Relaxed structures: YB2

One point defect at a time was put into YB2: Y vacancy; O interstitial. The perfect cell has 24 atoms. Its lattice was held, and the atoms relaxed.

A neutral Y vacancy in YB2 (P6/mmm), 24-atom cell, relaxed in PBEsol (VASP):
{"group": "P6/mmm", "cell": {"a": 6.548, "c": 7.643}, "sites": [["B", "4h", "1/3", "2/3", 0.2472], ["B", "12o", 0.1648, 0.3295, 0.2535], ["Y", "1b", 0, 0, 0.5], ["Y", "3f", 0, 0.5, 0], ["Y", "3g", 0, 0.5, 0.5]]}

A neutral O interstitial in YB2 (P6/mmm), 24-atom cell, relaxed in PBEsol (VASP):
{"group": "Cmm2", "cell": {"a": 6.548, "b": 11.341, "c": 7.643}, "sites": [["B", "4e", 0, 0.0825, 0.25], ["B", "4e", 0, 0.1216, 0.7499], ["B", "4e", 0, 0.4165, 0.75], ["B", "4e", 0, 0.4188, 0.25], ["B", "8f", 0.2485, 0.1648, 0.25], ["B", "8f", 0.2488, 0.3255, 0.7499], ["O", "2a", 0, 0, 0.7504], ["Y", "4d", 0.2463, 0, 0.5055], ["Y", "4d", 0.2463, 0, 0.9945], ["Y", "4e", 0, 0.2562, 0.4906], ["Y", "4e", 0, 0.2563, 0.0094]]}
